Relaxed structures: Ca2MnO4

The outermost plane of Ca on both faces of a (010) film of Ca2MnO4 was replaced by Mg or Pb. The film has 21 atoms in its cell. They relaxed, at the in-plane lattice that an earlier step gave it.

A (010) film of Ca2MnO4, about 14 Å thick (on the ordered crystal's own axes), spin-polarized, relaxed in PBEsol:
21
Lattice="3.0896 0 0 0 5.6415 0 0 0 25.687" pbc="T T F"
O 1.545 4.781 6.541
Ca 0 3.366 6.768
O 0 1.226 7.755
Mn 1.545 0.024 8.168
O 0 4.484 8.701
O 1.545 0.709 9.923
Ca 0 2.348 9.941
O 1.545 3.532 11.126
Ca 0 5.188 11.145
O 0 1.643 12.385
Mn 1.545 2.821 12.844
O 0 3.999 13.302
Ca 0 0.454 14.542
O 1.545 2.11 14.561
Ca 0 3.293 15.746
O 1.545 4.933 15.764
O 0 1.158 16.986
Mn 1.545 5.618 17.519
O 0 4.416 17.932
Ca 0 2.276 18.919
O 1.545 0.861 19.146

A (010) film of Ca2MnO4, about 14 Å thick (on the ordered crystal's own axes), spin-polarized, relaxed in r2SCAN:
21
Lattice="3.0896 0 0 0 5.6415 0 0 0 25.687" pbc="T T F"
O 1.545 4.781 6.479
Ca 0 3.35 6.686
O 0 1.227 7.701
Mn 1.545 0.018 8.117
O 0 4.472 8.647
O 1.545 0.711 9.874
Ca 0 2.364 9.9
O 1.545 3.533 11.121
Ca 0 5.202 11.129
O 0 1.636 12.382
Mn 1.545 2.821 12.844
O 0 4.006 13.305
Ca 0 0.439 14.558
O 1.545 2.109 14.566
Ca 0 3.277 15.787
O 1.545 4.931 15.813
O 0 1.169 17.04
Mn 1.545 5.624 17.57
O 0 4.414 17.986
Ca 0 2.292 19.001
O 1.545 0.861 19.208

A (010) film of Ca2MnO4, about 14 Å thick (on the ordered crystal's own axes), with Mg for the outermost Ca, spin-polarized, relaxed in PBEsol:
21
Lattice="3.0896 0 0 0 5.6415 0 0 0 25.6057" pbc="T T F"
O 1.545 4.447 6.655
Mg 0 3.364 6.985
O 0 1.261 7.671
Mn 1.545 5.632 8.131
O 0 4.511 8.722
O 1.545 0.723 9.864
Ca 0 2.351 9.902
O 1.545 3.537 11.089
Ca 0 5.193 11.101
O 0 1.644 12.339
Mn 1.545 2.821 12.803
O 0 3.998 13.266
Ca 0 0.448 14.505
O 1.545 2.104 14.517
Ca 0 3.29 15.704
O 1.545 4.919 15.742
O 0 1.13 16.884
Mn 1.545 0.009 17.475
O 0 4.38 17.935
Mg 0 2.277 18.621
O 1.545 1.194 18.951

A (010) film of Ca2MnO4, about 14 Å thick (on the ordered crystal's own axes), with Mg for the outermost Ca, spin-polarized, relaxed in r2SCAN:
21
Lattice="3.0896 0 0 0 5.6415 0 0 0 25.6057" pbc="T T F"
O 1.545 4.432 6.6
Mg 0 3.361 6.923
O 0 1.262 7.611
Mn 1.545 5.627 8.078
O 0 4.498 8.671
O 1.545 0.726 9.813
Ca 0 2.366 9.863
O 1.545 3.538 11.085
Ca 0 5.207 11.082
O 0 1.637 12.336
Mn 1.545 2.821 12.803
O 0 4.005 13.27
Ca 0 0.435 14.523
O 1.545 2.103 14.521
Ca 0 3.276 15.743
O 1.545 4.915 15.792
O 0 1.144 16.935
Mn 1.545 0.014 17.528
O 0 4.379 17.995
Mg 0 2.281 18.683
O 1.545 1.21 19.006

A (010) film of Ca2MnO4, about 14 Å thick (on the ordered crystal's own axes), with Pb for the outermost Ca, spin-polarized, relaxed in PBEsol:
21
Lattice="3.0896 0 0 0 5.6415 0 0 0 25.6057" pbc="T T F"
Pb 0 3.437 6.36
O 1.545 5.008 6.42
O 0 1.199 7.811
Mn 1.545 0.059 8.155
O 0 4.441 8.545
O 1.545 0.678 9.914
Ca 0 2.36 9.852
O 1.545 3.522 11.075
Ca 0 5.18 11.132
O 0 1.64 12.353
Mn 1.545 2.821 12.803
O 0 4.001 13.253
Ca 0 0.461 14.473
O 1.545 2.12 14.531
O 1.545 4.963 15.692
Ca 0 3.282 15.753
O 0 1.201 17.06
Mn 1.545 5.583 17.451
O 0 4.443 17.795
O 1.545 0.634 19.185
Pb 0 2.205 19.246

A (010) film of Ca2MnO4, about 14 Å thick (on the ordered crystal's own axes), with Pb for the outermost Ca, spin-polarized, relaxed in r2SCAN:
21
Lattice="3.0896 0 0 0 5.6415 0 0 0 25.6057" pbc="T T F"
Pb 0 3.453 6.262
O 1.545 5.01 6.354
O 0 1.21 7.76
Mn 1.545 0.058 8.103
O 0 4.431 8.479
Ca 0 2.375 9.807
O 1.545 0.675 9.865
O 1.545 3.522 11.068
Ca 0 5.194 11.119
O 0 1.633 12.352
Mn 1.545 2.821 12.803
O 0 4.009 13.253
Ca 0 0.448 14.487
O 1.545 2.12 14.538
O 1.545 4.966 15.74
Ca 0 3.267 15.798
O 0 1.211 17.126
Mn 1.545 5.583 17.503
O 0 4.432 17.846
O 1.545 0.632 19.251
Pb 0 2.188 19.344
